Relaxed structures: Cd3HgTe4

In Cd3HgTe4, every Te atom was replaced by S or Se. Each began in the structure of Cd3HgTe4, and the atoms and the lattice relaxed within its symmetry.

Cd3HgTe4 (P-43m), relaxed in r2SCAN (our DFT code):
{"group": "P-43m", "cell": {"a": 6.561}, "sites": [["Cd", "3d", 0, 0, 0.5], ["Hg", "1b", 0.5, 0.5, 0.5], ["Te", "4e", 0.2493, 0.2493, 0.2493]]}

Cd3HgTe4 (P-43m), relaxed in GAM (VASP):
{"group": "P-43m", "cell": {"a": 6.769}, "sites": [["Cd", "3d", 0, 0, 0.5], ["Hg", "1b", 0.5, 0.5, 0.5], ["Te", "4e", 0.2488, 0.2488, 0.2488]]}

Cd3HgTe4 (P-43m), relaxed in PBEsol+D3(BJ) (Quantum ESPRESSO):
{"group": "P-43m", "cell": {"a": 6.41}, "sites": [["Cd", "3d", 0, 0, 0.5], ["Hg", "1b", 0.5, 0.5, 0.5], ["Te", "4e", 0.2491, 0.2491, 0.2491]]}

Cd3HgTe4 (P-43m), relaxed in r2SCAN+D3(BJ) (our DFT code):
{"group": "P-43m", "cell": {"a": 6.521}, "sites": [["Cd", "3d", 0, 0, 0.5], ["Hg", "1b", 0.5, 0.5, 0.5], ["Te", "4e", 0.2493, 0.2493, 0.2493]]}

Cd3HgTe4 (P-43m), relaxed in HSE06 (VASP):
{"group": "P-43m", "cell": {"a": 6.564}, "sites": [["Cd", "3d", 0, 0, 0.5], ["Hg", "1b", 0.5, 0.5, 0.5], ["Te", "4e", 0.2498, 0.2498, 0.2498]]}

Cd3HgS4 (P-43m), relaxed in r2SCAN (our DFT code):
{"group": "P-43m", "cell": {"a": 5.89}, "sites": [["Cd", "3d", 0, 0, 0.5], ["Hg", "1b", 0.5, 0.5, 0.5], ["S", "4e", 0.2482, 0.2482, 0.2482]]}

Cd3HgS4 (P-43m), relaxed in GAM (VASP):
{"group": "P-43m", "cell": {"a": 6.017}, "sites": [["Cd", "3d", 0, 0, 0.5], ["Hg", "1b", 0.5, 0.5, 0.5], ["S", "4e", 0.2477, 0.2477, 0.2477]]}

Cd3HgS4 (P-43m), relaxed in PBEsol+D3(BJ) (Quantum ESPRESSO):
{"group": "P-43m", "cell": {"a": 5.774}, "sites": [["Cd", "3d", 0, 0, 0.5], ["Hg", "1b", 0.5, 0.5, 0.5], ["S", "4e", 0.2484, 0.2484, 0.2484]]}

Cd3HgS4 (P-43m), relaxed in r2SCAN+D3(BJ) (our DFT code):
{"group": "P-43m", "cell": {"a": 5.86}, "sites": [["Cd", "3d", 0, 0, 0.5], ["Hg", "1b", 0.5, 0.5, 0.5], ["S", "4e", 0.2482, 0.2482, 0.2482]]}

Cd3HgSe4 (P-43m), relaxed in r2SCAN (our DFT code):
{"group": "P-43m", "cell": {"a": 6.146}, "sites": [["Cd", "3d", 0, 0, 0.5], ["Hg", "1b", 0.5, 0.5, 0.5], ["Se", "4e", 0.2483, 0.2483, 0.2483]]}

Cd3HgSe4 (P-43m), relaxed in GAM (VASP):
{"group": "P-43m", "cell": {"a": 6.337}, "sites": [["Cd", "3d", 0, 0, 0.5], ["Hg", "1b", 0.5, 0.5, 0.5], ["Se", "4e", 0.2478, 0.2478, 0.2478]]}

Cd3HgSe4 (P-43m), relaxed in PBEsol+D3(BJ) (Quantum ESPRESSO):
{"group": "P-43m", "cell": {"a": 6.021}, "sites": [["Cd", "3d", 0, 0, 0.5], ["Hg", "1b", 0.5, 0.5, 0.5], ["Se", "4e", 0.2484, 0.2484, 0.2484]]}

Cd3HgSe4 (P-43m), relaxed in r2SCAN+D3(BJ) (our DFT code):
{"group": "P-43m", "cell": {"a": 6.112}, "sites": [["Cd", "3d", 0, 0, 0.5], ["Hg", "1b", 0.5, 0.5, 0.5], ["Se", "4e", 0.2483, 0.2483, 0.2483]]}
